Orthorhombic Hf2SiGe from first principles

Hf2SiGe was built from Ti2SiGe (Pmm2; itself made from TiSi by substitution) by replacing Ti by Hf.

GPAW relaxed the cell in PBE, with GPAW's PBE PAW data sets, plane waves to 600 eV, Gaussian smearing of 0.1 eV. That geometry also served for r2SCAN (VASP). A copy was also relaxed with LDA (VASP).

Computing times, on virtual CPUs of a shared server
Method | k-points | One run
PBE (GPAW) | 11×10×9 | 2.4 min on 2 CPUs
LDA (VASP) | 11×10×9 | not given
r2SCAN (VASP) | 11×10×9 | not given
One run is the wall time to compute the 4-atom cell from scratch, at fixed geometry with those k-points, plus any analysis of its bands, orbitals and charges, which differs between methods.

A machine-learned potential finds that this structure, once disturbed, distorts and gains at least 248 meV per atom. The density of states is a broadened average over interpolated bands, and can be 20% or more from the value at the Fermi level itself. The Fermi velocity is from interpolated bands, which at times puts it 10 to 20% too low.

Method | Formation energy (eV/atom) | Volume per atom (Å³) | Density of states at E_F (states/eV per atom) | Mean Fermi velocity (10⁵ m/s)
PBE | −0.451 | 18.45 | 0.45 | 4.8
r2SCAN | n/a | n/a | 0.39 | 5.4
LDA | −0.544 | 17.19 | 0.43 | 4.6

It has no band gap in PBE, and the states at the Fermi level are mainly Hf d. With 14×14×12 k-points in place of 11×10×9, PBE gives a mean Fermi velocity of 5.2 × 10⁵ m/s. The machine-learned potential SevenNet-0 has no result, as it relaxes the parent to another structure.

The crystal is orthorhombic (Pmmm). Its primitive cell in POSCAR format:
Hf2SiGe
1.0
3.9312 0 0
0 3.7988 0
0 0 4.9414
Si Hf Ge
1 2 1
Direct
0 0.5 0.5508
0 0 0.0508
0.5 0 0.5508
0.5 0.5 0.0508